Relaxed structures: LiPd2Tl

In LiPd2Tl, every Pd atom was replaced by Zn, Ru or Ag. Each began in the structure of LiPd2Tl, and the atoms and the lattice relaxed within its symmetry.

LiAg2Tl (I4/mmm), held on the lattice of LiPd2Tl, relaxed in PBE (GPAW):
{"group": "I4/mmm", "cell": {"a": 4.194, "c": 7.552}, "sites": [["Ag", "4d", 0, 0.5, 0.25], ["Li", "2b", 0, 0, 0.5], ["Tl", "2a", 0, 0, 0]]}
